Relaxed structures: Ba2IrZnN

In Ba2IrZnN, every Ir atom was replaced by Mo, Sb or Pt. Each began in the structure of Ba2IrZnN, and the atoms and the lattice relaxed within its symmetry.

Ba2IrZnN (P4/mmm), relaxed in BEEF-vdW (VASP):
{"group": "P4/mmm", "cell": {"a": 5.851, "c": 3.822}, "sites": [["Ba", "2e", 0, 0.5, 0.5], ["Ir", "1a", 0, 0, 0], ["N", "1b", 0, 0, 0.5], ["Zn", "1c", 0.5, 0.5, 0]]}

Ba2IrZnN (P4/mmm), relaxed in r2SCAN (GPAW):
{"group": "P4/mmm", "cell": {"a": 5.835, "c": 3.766}, "sites": [["Ba", "2e", 0, 0.5, 0.5], ["Ir", "1a", 0, 0, 0], ["N", "1b", 0, 0, 0.5], ["Zn", "1c", 0.5, 0.5, 0]]}

Ba2IrZnN (P4/mmm), relaxed in HISS (our DFT code):
{"group": "P4/mmm", "cell": {"a": 5.811, "c": 3.741}, "sites": [["Ba", "2e", 0, 0.5, 0.5], ["Ir", "1a", 0, 0, 0], ["N", "1b", 0, 0, 0.5], ["Zn", "1c", 0.5, 0.5, 0]]}

Ba2IrZnN (P4/mmm), relaxed in LDA (SIESTA):
{"group": "P4/mmm", "cell": {"a": 5.599, "c": 3.74}, "sites": [["Ba", "2e", 0, 0.5, 0.5], ["Ir", "1a", 0, 0, 0], ["N", "1b", 0, 0, 0.5], ["Zn", "1c", 0.5, 0.5, 0]]}

Ba2MoZnN (P4/mmm), spin-polarized, unstable to distortion according to a learned potential, relaxed in BEEF-vdW (VASP):
{"group": "P4/mmm", "cell": {"a": 5.873, "c": 3.991}, "sites": [["Ba", "2e", 0, 0.5, 0.5], ["Mo", "1a", 0, 0, 0], ["N", "1b", 0, 0, 0.5], ["Zn", "1c", 0.5, 0.5, 0]]}

Ba2MoZnN (P4/mmm), spin-polarized, unstable to distortion according to a learned potential, relaxed in r2SCAN (GPAW) (doubtful):
{"group": "P4/mmm", "cell": {"a": 5.867, "c": 3.985}, "sites": [["Ba", "2e", 0, 0.5, 0.5], ["Mo", "1a", 0, 0, 0], ["N", "1b", 0, 0, 0.5], ["Zn", "1c", 0.5, 0.5, 0]]}

Ba2MoZnN (P4/mmm), spin-polarized, unstable to distortion according to a learned potential, relaxed in HISS (our DFT code) (doubtful):
{"group": "P4/mmm", "cell": {"a": 5.891, "c": 3.967}, "sites": [["Ba", "2e", 0, 0.5, 0.5], ["Mo", "1a", 0, 0, 0], ["N", "1b", 0, 0, 0.5], ["Zn", "1c", 0.5, 0.5, 0]]}

Ba2MoZnN (P4/mmm), spin-polarized, unstable to distortion according to a learned potential, relaxed in LDA (SIESTA) (doubtful):
{"group": "P4/mmm", "cell": {"a": 5.588, "c": 3.922}, "sites": [["Ba", "2e", 0, 0.5, 0.5], ["Mo", "1a", 0, 0, 0], ["N", "1b", 0, 0, 0.5], ["Zn", "1c", 0.5, 0.5, 0]]}

Ba2SbZnN (P4/mmm), unstable to distortion according to a learned potential, relaxed in BEEF-vdW (VASP):
{"group": "P4/mmm", "cell": {"a": 5.66, "c": 4.618}, "sites": [["Ba", "2e", 0, 0.5, 0.5], ["N", "1b", 0, 0, 0.5], ["Sb", "1a", 0, 0, 0], ["Zn", "1c", 0.5, 0.5, 0]]}

Ba2SbZnN (P4/mmm), unstable to distortion according to a learned potential, relaxed in r2SCAN (GPAW):
{"group": "P4/mmm", "cell": {"a": 5.655, "c": 4.53}, "sites": [["Ba", "2e", 0, 0.5, 0.5], ["N", "1b", 0, 0, 0.5], ["Sb", "1a", 0, 0, 0], ["Zn", "1c", 0.5, 0.5, 0]]}

Ba2SbZnN (P4/mmm), unstable to distortion according to a learned potential, relaxed in HISS (our DFT code):
{"group": "P4/mmm", "cell": {"a": 5.586, "c": 4.522}, "sites": [["Ba", "2e", 0, 0.5, 0.5], ["N", "1b", 0, 0, 0.5], ["Sb", "1a", 0, 0, 0], ["Zn", "1c", 0.5, 0.5, 0]]}

Ba2SbZnN (P4/mmm), unstable to distortion according to a learned potential, relaxed in LDA (SIESTA):
{"group": "P4/mmm", "cell": {"a": 5.454, "c": 4.524}, "sites": [["Ba", "2e", 0, 0.5, 0.5], ["N", "1b", 0, 0, 0.5], ["Sb", "1a", 0, 0, 0], ["Zn", "1c", 0.5, 0.5, 0]]}

Ba2PtZnN (P4/mmm), relaxed in BEEF-vdW (VASP):
{"group": "P4/mmm", "cell": {"a": 5.866, "c": 3.886}, "sites": [["Ba", "2e", 0, 0.5, 0.5], ["N", "1b", 0, 0, 0.5], ["Pt", "1a", 0, 0, 0], ["Zn", "1c", 0.5, 0.5, 0]]}

Ba2PtZnN (P4/mmm), relaxed in r2SCAN (GPAW):
{"group": "P4/mmm", "cell": {"a": 5.854, "c": 3.823}, "sites": [["Ba", "2e", 0, 0.5, 0.5], ["N", "1b", 0, 0, 0.5], ["Pt", "1a", 0, 0, 0], ["Zn", "1c", 0.5, 0.5, 0]]}

Ba2PtZnN (P4/mmm), relaxed in LDA (SIESTA):
{"group": "P4/mmm", "cell": {"a": 5.631, "c": 3.793}, "sites": [["Ba", "2e", 0, 0.5, 0.5], ["N", "1b", 0, 0, 0.5], ["Pt", "1a", 0, 0, 0], ["Zn", "1c", 0.5, 0.5, 0]]}
